Trigonal Ge3Bi2Te6 from first principles

The starting structure is a guess, made by putting other elements into another crystal's structure, and relaxing or resizing it with learned potentials.

VASP relaxed the cell in r2SCAN+rVV10, with PBE PAW potentials (Ge_d, Te, Bi_d), a 500 eV cutoff, Gaussian smearing of 0.02 eV. That geometry also served for the hybrid HSE06 (VASP).

Computing times, on virtual CPUs of a shared Intel Xeon server
Method | k-points | One run
r2SCAN+rVV10 (VASP) | 6×6×6 | 5.3 min on 8 CPUs
r2SCAN (VASP) | 6×6×6 | 25 min on 4 CPUs
HSE06 (VASP) | 4×4×4 | 33 min on 16 CPUs
One run is the wall time to compute the 11-atom cell from scratch, at fixed geometry with those k-points, plus any analysis of its bands, orbitals and charges, which differs between methods.

Spin-orbit coupling is left out of the properties listed below, though the crystal holds Bi and Te.

The crystal is trigonal (R-3m). Its primitive cell in extended XYZ format, in Å:
11
Lattice="0 0 -4.2845 -3.7105 0 -2.1423 1.2368 20.9682 2.1423" pbc="T T T"
Ge 0 0 0
Ge 0 17.575 0
Ge -2.474 3.393 -4.285
Te 0 5.035 0
Te -2.474 15.934 -4.285
Te 0 12.033 0
Te -2.474 8.935 -4.285
Te -1.237 1.681 -2.142
Te -1.237 19.287 -2.142
Bi -1.237 7.169 -2.142
Bi -1.237 13.8 -2.142

Method | Band gap (eV) | Formation energy (eV/atom) | Volume per atom (Å³) | Harmonic-mean electron mass (m_e)
r2SCAN+rVV10 | 0.70 | −0.128 | 30.30 | 0.115
HSE06 | 0.97 | n/a | n/a | n/a

In r2SCAN+rVV10 the gap is nearly direct; the valence edge is mainly Te p; the conduction edge is mainly Ge p and Bi p. Local-orbital LDA in the program SIESTA disagrees on the band gap, giving 0.37 eV.

The measured lattice constant a is 4.273 Å (quoted by Alakbarova et al., 2022), while r2SCAN+rVV10 gives 4.285 Å. The measured lattice constant c is 62.634 Å (quoted by Alakbarova et al., 2022), while r2SCAN+rVV10 gives 62.905 Å. The measured volume per atom is 30.01 Å³ (quoted by Alakbarova et al., 2022), while r2SCAN+rVV10 gives 30.30 Å³. The measured formation enthalpy is −0.2515 eV/atom at 298 K (Orujlu et al., 2024; it is an enthalpy at finite temperature), while r2SCAN+rVV10 gives −0.128 eV/atom.